Relaxed structures: CrAl

In CrAl, every Al atom was replaced by Ga, In or Tl. Each began in the structure of CrAl, and the atoms and the lattice relaxed within its symmetry.

CrAl (Fd-3m), spin-polarized, relaxed in r2SCAN (our DFT code):
{"group": "Fd-3m", "origin": 2, "cell": {"a": 6.039}, "sites": [["Al", "8a", 0.125, 0.125, 0.125], ["Cr", "8b", 0.125, 0.125, 0.625]]}

CrAl (Fd-3m), spin-polarized, relaxed in WC (GPAW):
{"group": "Fd-3m", "origin": 2, "cell": {"a": 5.891}, "sites": [["Al", "8a", 0.125, 0.125, 0.125], ["Cr", "8b", 0.125, 0.125, 0.625]]}

CrAl (Fd-3m), spin-polarized, relaxed in r2SCAN+rVV10 (our DFT code):
{"group": "Fd-3m", "origin": 2, "cell": {"a": 6.027}, "sites": [["Al", "8a", 0.125, 0.125, 0.125], ["Cr", "8b", 0.125, 0.125, 0.625]]}

CrAl (Fd-3m), spin-polarized, relaxed in mBEEF (VASP):
{"group": "Fd-3m", "origin": 2, "cell": {"a": 6.036}, "sites": [["Al", "8a", 0.125, 0.125, 0.125], ["Cr", "8b", 0.125, 0.125, 0.625]]}

CrAl (Fd-3m), spin-polarized, relaxed in HSE06 (our DFT code):
{"group": "Fd-3m", "origin": 2, "cell": {"a": 6.179}, "sites": [["Al", "8a", 0.125, 0.125, 0.125], ["Cr", "8b", 0.125, 0.125, 0.625]]}

CrAl (Fd-3m), spin-polarized, relaxed in HISS (our DFT code):
{"group": "Fd-3m", "origin": 2, "cell": {"a": 6.263}, "sites": [["Al", "8a", 0.125, 0.125, 0.125], ["Cr", "8b", 0.125, 0.125, 0.625]]}

CrGa (Fd-3m), spin-polarized, unstable to distortion according to a learned potential, relaxed in r2SCAN (our DFT code):
{"group": "Fd-3m", "origin": 2, "cell": {"a": 6.144}, "sites": [["Cr", "8a", 0.125, 0.125, 0.125], ["Ga", "8b", 0.125, 0.125, 0.625]]}

CrGa (Fd-3m), spin-polarized, unstable to distortion according to a learned potential, relaxed in PBEsol (our DFT code):
{"group": "Fd-3m", "origin": 2, "cell": {"a": 5.901}, "sites": [["Cr", "8a", 0.125, 0.125, 0.125], ["Ga", "8b", 0.125, 0.125, 0.625]]}

CrGa (Fd-3m), spin-polarized, unstable to distortion according to a learned potential, relaxed in WC (GPAW):
{"group": "Fd-3m", "origin": 2, "cell": {"a": 5.939}, "sites": [["Cr", "8a", 0.125, 0.125, 0.125], ["Ga", "8b", 0.125, 0.125, 0.625]]}

CrGa (Fd-3m), spin-polarized, unstable to distortion according to a learned potential, relaxed in r2SCAN+rVV10 (our DFT code):
{"group": "Fd-3m", "origin": 2, "cell": {"a": 6.107}, "sites": [["Cr", "8b", 0.125, 0.125, 0.625], ["Ga", "8a", 0.125, 0.125, 0.125]]}

CrGa (Fd-3m), spin-polarized, unstable to distortion according to a learned potential, relaxed in mBEEF (VASP):
{"group": "Fd-3m", "origin": 2, "cell": {"a": 6.21}, "sites": [["Cr", "8b", 0.125, 0.125, 0.625], ["Ga", "8a", 0.125, 0.125, 0.125]]}

CrGa (Fd-3m), spin-polarized, unstable to distortion according to a learned potential, relaxed in HSE06 (our DFT code):
{"group": "Fd-3m", "origin": 2, "cell": {"a": 6.326}, "sites": [["Cr", "8b", 0.125, 0.125, 0.625], ["Ga", "8a", 0.125, 0.125, 0.125]]}

CrGa (Fd-3m), spin-polarized, unstable to distortion according to a learned potential, relaxed in HISS (our DFT code):
{"group": "Fd-3m", "origin": 2, "cell": {"a": 6.365}, "sites": [["Cr", "8b", 0.125, 0.125, 0.625], ["Ga", "8a", 0.125, 0.125, 0.125]]}

CrIn (Fd-3m), spin-polarized, unstable to distortion according to a learned potential, relaxed in r2SCAN (our DFT code):
{"group": "Fd-3m", "origin": 2, "cell": {"a": 6.736}, "sites": [["Cr", "8b", 0.125, 0.125, 0.625], ["In", "8a", 0.125, 0.125, 0.125]]}

CrIn (Fd-3m), spin-polarized, unstable to distortion according to a learned potential, relaxed in PBEsol (our DFT code):
{"group": "Fd-3m", "origin": 2, "cell": {"a": 6.539}, "sites": [["Cr", "8b", 0.125, 0.125, 0.625], ["In", "8a", 0.125, 0.125, 0.125]]}

CrIn (Fd-3m), spin-polarized, unstable to distortion according to a learned potential, relaxed in WC (GPAW):
{"group": "Fd-3m", "origin": 2, "cell": {"a": 6.548}, "sites": [["Cr", "8b", 0.125, 0.125, 0.625], ["In", "8a", 0.125, 0.125, 0.125]]}

CrIn (Fd-3m), spin-polarized, unstable to distortion according to a learned potential, relaxed in r2SCAN+rVV10 (our DFT code):
{"group": "Fd-3m", "origin": 2, "cell": {"a": 6.696}, "sites": [["Cr", "8b", 0.125, 0.125, 0.625], ["In", "8a", 0.125, 0.125, 0.125]]}

CrIn (Fd-3m), spin-polarized, unstable to distortion according to a learned potential, relaxed in mBEEF (VASP):
{"group": "Fd-3m", "origin": 2, "cell": {"a": 6.729}, "sites": [["Cr", "8a", 0.125, 0.125, 0.125], ["In", "8b", 0.125, 0.125, 0.625]]}

CrIn (Fd-3m), spin-polarized, unstable to distortion according to a learned potential, relaxed in HSE06 (our DFT code):
{"group": "Fd-3m", "origin": 2, "cell": {"a": 6.833}, "sites": [["Cr", "8b", 0.125, 0.125, 0.625], ["In", "8a", 0.125, 0.125, 0.125]]}

CrIn (Fd-3m), spin-polarized, unstable to distortion according to a learned potential, relaxed in HISS (our DFT code):
{"group": "Fd-3m", "origin": 2, "cell": {"a": 6.862}, "sites": [["Cr", "8a", 0.125, 0.125, 0.125], ["In", "8b", 0.125, 0.125, 0.625]]}

CrTl (Fd-3m), spin-polarized, unstable to distortion according to a learned potential, relaxed in PBEsol (our DFT code):
{"group": "Fd-3m", "origin": 2, "cell": {"a": 6.852}, "sites": [["Cr", "8b", 0.125, 0.125, 0.625], ["Tl", "8a", 0.125, 0.125, 0.125]]}

CrTl (Fd-3m), spin-polarized, unstable to distortion according to a learned potential, relaxed in WC (GPAW):
{"group": "Fd-3m", "origin": 2, "cell": {"a": 6.852}, "sites": [["Cr", "8b", 0.125, 0.125, 0.625], ["Tl", "8a", 0.125, 0.125, 0.125]]}

CrTl (Fd-3m), spin-polarized, unstable to distortion according to a learned potential, relaxed in r2SCAN+rVV10 (our DFT code):
{"group": "Fd-3m", "origin": 2, "cell": {"a": 6.972}, "sites": [["Cr", "8b", 0.125, 0.125, 0.625], ["Tl", "8a", 0.125, 0.125, 0.125]]}

CrTl (Fd-3m), spin-polarized, unstable to distortion according to a learned potential, relaxed in mBEEF (VASP):
{"group": "Fd-3m", "origin": 2, "cell": {"a": 6.983}, "sites": [["Cr", "8b", 0.125, 0.125, 0.625], ["Tl", "8a", 0.125, 0.125, 0.125]]}

CrTl (Fd-3m), spin-polarized, unstable to distortion according to a learned potential, relaxed in HSE06 (our DFT code):
{"group": "Fd-3m", "origin": 2, "cell": {"a": 7.09}, "sites": [["Cr", "8b", 0.125, 0.125, 0.625], ["Tl", "8a", 0.125, 0.125, 0.125]]}

CrTl (Fd-3m), spin-polarized, unstable to distortion according to a learned potential, relaxed in HISS (our DFT code):
{"group": "Fd-3m", "origin": 2, "cell": {"a": 7.111}, "sites": [["Cr", "8a", 0.125, 0.125, 0.125], ["Tl", "8b", 0.125, 0.125, 0.625]]}

CrGa (Fd-3m), held on the lattice of CrAl, spin-polarized, relaxed in r2SCAN (our DFT code):
{"group": "Fd-3m", "origin": 2, "cell": {"a": 6.039}, "sites": [["Cr", "8a", 0.125, 0.125, 0.125], ["Ga", "8b", 0.125, 0.125, 0.625]]}

CrGa (Fd-3m), held on the lattice of CrAl, spin-polarized, relaxed in PBEsol (our DFT code):
{"group": "Fd-3m", "origin": 2, "cell": {"a": 5.873}, "sites": [["Cr", "8a", 0.125, 0.125, 0.125], ["Ga", "8b", 0.125, 0.125, 0.625]]}

CrGa (Fd-3m), held on the lattice of CrAl, spin-polarized, relaxed in WC (GPAW):
{"group": "Fd-3m", "origin": 2, "cell": {"a": 5.891}, "sites": [["Cr", "8b", 0.125, 0.125, 0.625], ["Ga", "8a", 0.125, 0.125, 0.125]]}

CrGa (Fd-3m), held on the lattice of CrAl, spin-polarized, relaxed in r2SCAN+rVV10 (our DFT code):
{"group": "Fd-3m", "origin": 2, "cell": {"a": 6.026}, "sites": [["Cr", "8a", 0.125, 0.125, 0.125], ["Ga", "8b", 0.125, 0.125, 0.625]]}

CrGa (Fd-3m), held on the lattice of CrAl, spin-polarized, relaxed in mBEEF (VASP):
{"group": "Fd-3m", "origin": 2, "cell": {"a": 6.036}, "sites": [["Cr", "8a", 0.125, 0.125, 0.125], ["Ga", "8b", 0.125, 0.125, 0.625]]}

CrGa (Fd-3m), held on the lattice of CrAl, spin-polarized, relaxed in HSE06 (our DFT code):
{"group": "Fd-3m", "origin": 2, "cell": {"a": 6.18}, "sites": [["Cr", "8a", 0.125, 0.125, 0.125], ["Ga", "8b", 0.125, 0.125, 0.625]]}

CrGa (Fd-3m), held on the lattice of CrAl, spin-polarized, relaxed in HISS (our DFT code):
{"group": "Fd-3m", "origin": 2, "cell": {"a": 6.262}, "sites": [["Cr", "8b", 0.125, 0.125, 0.625], ["Ga", "8a", 0.125, 0.125, 0.125]]}
